Trigonal Ga4AlN3P2 from first principles

The starting structure is that of GaN (F-43m), with 2/5 of the N replaced by P and 1/5 of the Ga replaced by Al in one ordered arrangement.

How was it computed?
PBEsol: plane-wave DFT, gave the structure
MACE-MPA-0: machine-learned potential, relaxed for itself

Computing times, on virtual CPUs of a shared Intel Xeon (Granite Rapids) server
Method | k-points | One run
PBEsol | 11×11×2 | 80 s on 2 CPUs
r2SCAN | 11×11×2 | 3.8 min on 1 CPU
MACE-MPA-0 | n/a | under 1 s on 1 CPU
One run is the wall time to compute the 10-atom cell from scratch, at fixed geometry with those k-points, plus any analysis of its bands, orbitals and charges, which differs between methods.

The density of states is a broadened average over interpolated bands, and can be 20% or more from the value at the Fermi level itself. The formation energy's elemental references include orthorhombic P.

What does the calculation predict?
Property | PBEsol | MACE-MPA-0
Formation energy (eV/atom) | −0.419 | −0.438
Volume per atom (Å³) | 14.35 | 14.69
Bulk modulus (GPa) | 125 | 102
Density of states at E_F (states/eV per atom) | 0.05 | n/a
Shear modulus (GPa) | 69 | 51
Highest phonon at Γ (cm⁻¹) | 706 | 640

It has no band gap in PBEsol.

What is known of its stability?
At 0 K, PBEsol finds no imaginary vibration at the zone centre.

Where are the atoms?
The crystal is trigonal (R3m). Its primitive cell in fractional coordinates:
a, b, c = 3.417, 3.417, 14.332 Å; α, β, γ = 96.84°, 96.84°, 60°
N 0.2415 0.2415 0.7246
N 0.8487 0.8487 0.546
N 0.4589 0.4589 0.3768
Al 0.8044 0.8044 0.4132
P 0.6434 0.6434 0.9303
P 0.0551 0.0551 0.1654
Ga 0.001 0.001 0.0031
Ga 0.5882 0.5882 0.7646
Ga 0.1957 0.1957 0.587
Ga 0.413 0.413 0.2391